Relaxed structures: Ti2N

In Ti2N, one Ti atom in 20 was replaced by In, Ta or Au. All runs used one cell of 30 atoms, in which the atoms and the lattice relaxed.

In substituting for Ti in Ti2N (I41/amd), 1 in 20, relaxed in r2SCAN:
30
Lattice="2.0484 6.3014 4.4257 -6.1691 2.1082 -4.4257 -2.0484 -6.3014 4.4257" pbc="T T T"
N -4.116 2.068 -2.218
Ti -4.143 2.11 -0.16
Ti -4.122 6.213 -0.168
N -6.165 -2.103 -0.021
N -2.057 2.115 -0.008
Ti -6.141 -0.003 0.158
Ti -2.06 0.013 0.159
Ti -2.06 4.205 0.159
Ti -6.146 -2.17 2.019
Ti -2.071 -2.023 2.019
Ti -2.067 2.109 2.029
Ti -2.054 6.301 2.029
N -6.159 -0.152 2.203
N -2.053 0.04 2.207
N -2.06 4.205 2.197
Ti 0.004 4.153 2.349
Ti -4.124 4.257 2.349
Ti -4.106 -4.189 2.371
Ti -4.112 -0.005 2.371
Ti 0 0 2.351
Ti -2.06 4.205 4.23
Ti -2.047 -4.105 4.258
Ti -2.026 -0.002 4.265
N -4.112 -0.006 4.418
N 0 0 4.408
N -0.004 4.211 4.405
Ti -4.109 2.095 4.585
Ti -0.028 2.111 4.584
N -0.01 2.26 6.628
In 0 0 6.846

In substituting for Ti in Ti2N (I41/amd), 1 in 20, relaxed in PBEsol:
30
Lattice="2.0389 6.2658 4.3851 -6.1365 2.0951 -4.3851 -2.0389 -6.2658 4.3851" pbc="T T T"
N -4.093 2.054 -2.197
Ti -4.12 2.094 -0.158
Ti -4.098 6.182 -0.167
N -6.134 -2.095 -0.02
N -2.046 2.102 -0.008
Ti -6.114 -0.009 0.153
Ti -2.047 0.014 0.157
Ti -2.049 4.18 0.153
Ti -6.119 -2.162 2.002
Ti -2.056 -2.009 2.002
Ti -2.053 2.099 2.013
Ti -2.044 6.262 2.013
N -6.128 -0.154 2.181
N -2.043 0.041 2.188
N -2.049 4.18 2.174
Ti -4.084 -4.165 2.348
Ti -4.091 -0.006 2.348
Ti 0 0 2.331
Ti 0.004 4.136 2.328
Ti -4.102 4.225 2.328
Ti -2.038 -4.087 4.218
Ti -2.017 0.001 4.227
Ti -2.049 4.18 4.195
N -4.09 -0.007 4.377
N 0 0 4.372
N -0.003 4.19 4.365
Ti -4.09 2.081 4.542
Ti -0.023 2.105 4.538
N -0.008 2.249 6.566
In 0 0 6.786

Ta substituting for Ti in Ti2N (I41/amd), 1 in 20, relaxed in r2SCAN:
30
Lattice="2.0647 6.2231 4.42 -6.1937 2.0743 -4.42 -2.0647 -6.2231 4.42" pbc="T T T"
N -4.13 2.065 -2.215
Ti -4.122 2.067 -0.163
Ti -4.13 6.198 -0.158
N -6.19 -2.071 0.001
N -2.064 2.083 0
Ti -2.024 0.004 0.146
Ti -6.189 -0.005 0.165
Ti -2.065 4.149 0.169
Ti -6.199 -2.094 2.04
Ti -2.06 -2.055 2.04
Ti -2.046 2.075 2.044
Ti -2.083 6.222 2.044
N -6.192 -0.055 2.21
N -2.064 0.009 2.205
N -2.065 4.149 2.212
Ti -4.134 -4.142 2.374
Ti -4.124 -0.006 2.374
Ti 0 0 2.376
Ti -0.002 4.144 2.377
Ti -4.127 4.153 2.377
Ti -2.064 -4.124 4.262
Ti -2.072 0.008 4.257
Ti -2.065 4.149 4.253
N -4.129 -0.008 4.42
N 0 0 4.406
N -0.003 4.145 4.421
Ti -4.169 2.07 4.566
Ti -0.005 2.079 4.585
Ta 0 0 6.51
N -0.002 2.13 6.63

Ta substituting for Ti in Ti2N (I41/amd), 1 in 20, relaxed in PBEsol:
30
Lattice="2.0537 6.1892 4.3811 -6.1602 2.0628 -4.3811 -2.0537 -6.1892 4.3811" pbc="T T T"
N -4.108 2.053 -2.196
Ti -4.1 2.058 -0.161
Ti -4.107 6.165 -0.155
N -6.157 -2.062 0.001
N -2.053 2.07 0.001
Ti -2.022 0.004 0.145
Ti -6.156 -0.006 0.161
Ti -2.053 4.126 0.166
Ti -6.165 -2.082 2.024
Ti -2.049 -2.044 2.024
Ti -2.043 2.064 2.028
Ti -2.063 6.188 2.028
N -6.159 -0.054 2.192
N -2.052 0.009 2.185
N -2.053 4.126 2.192
Ti -4.112 -4.117 2.352
Ti -4.102 -0.01 2.352
Ti 0 0 2.352
Ti -4.104 4.134 2.355
Ti -0.002 4.118 2.355
Ti -2.053 -4.102 4.226
Ti -2.06 0.005 4.22
Ti -2.053 4.126 4.218
N -4.107 -0.007 4.382
N 0 0 4.365
N -0.003 4.124 4.382
Ti -4.138 2.059 4.526
Ti -0.004 2.069 4.543
Ta 0 0 6.454
N -0.001 2.117 6.573

Au substituting for Ti in Ti2N (I41/amd), 1 in 20, relaxed in r2SCAN:
30
Lattice="2.0488 6.2908 4.4468 -6.1608 2.1016 -4.4468 -2.0488 -6.2908 4.4468" pbc="T T T"
N -4.1 2.066 -2.244
Ti -4.142 2.138 -0.18
Ti -4.125 6.172 -0.182
N -6.149 -2.075 -0.038
N -2.049 2.117 -0.028
Ti -6.108 0.046 0.184
Ti -2.152 0.018 0.15
Ti -2.056 4.196 0.159
Ti -6.128 -2.172 2.004
Ti -2.082 -2.017 2.004
Ti -2.041 2.104 2.016
Ti -2.071 6.288 2.016
N -6.154 -0.164 2.198
N -2.061 0.035 2.203
N -2.056 4.196 2.198
Ti 0 0 2.313
Ti -4.083 -4.242 2.375
Ti -4.127 0.052 2.375
Ti -4.13 4.19 2.357
Ti 0.018 4.202 2.357
Ti -2.056 4.196 4.228
Ti -2.036 -4.071 4.264
Ti -2.019 -0.036 4.267
N 0 0 4.33
N -4.111 -0.016 4.419
N -0.012 4.176 4.409
Ti -4.009 2.083 4.597
Ti -0.053 2.055 4.631
N -0.007 2.266 6.645
Au 0 0 7.346

Au substituting for Ti in Ti2N (I41/amd), 1 in 20, relaxed in PBEsol:
30
Lattice="2.0385 6.2503 4.4023 -6.1305 2.0883 -4.4023 -2.0385 -6.2503 4.4023" pbc="T T T"
N -4.079 2.05 -2.219
Ti -4.121 2.113 -0.176
Ti -4.103 6.145 -0.179
N -6.122 -2.065 -0.033
N -2.04 2.101 -0.025
Ti -2.117 0.016 0.148
Ti -2.046 4.169 0.15
Ti -6.088 0.037 0.181
Ti -6.101 -2.16 1.992
Ti -2.068 -2.002 1.992
Ti -2.028 2.093 2
Ti -2.065 6.245 2
N -6.125 -0.157 2.181
N -2.051 0.039 2.183
N -2.046 4.169 2.175
Ti 0 0 2.289
Ti -4.108 4.162 2.337
Ti 0.016 4.177 2.337
Ti -4.063 -4.211 2.352
Ti -4.106 0.049 2.352
Ti -2.028 -4.057 4.223
Ti -2.009 -0.025 4.226
Ti -2.046 4.169 4.195
N 0 0 4.293
N -4.091 -0.012 4.377
N -0.009 4.154 4.369
Ti -4.013 2.073 4.55
Ti -0.042 2.052 4.583
N -0.005 2.245 6.583
Au 0 0 7.201
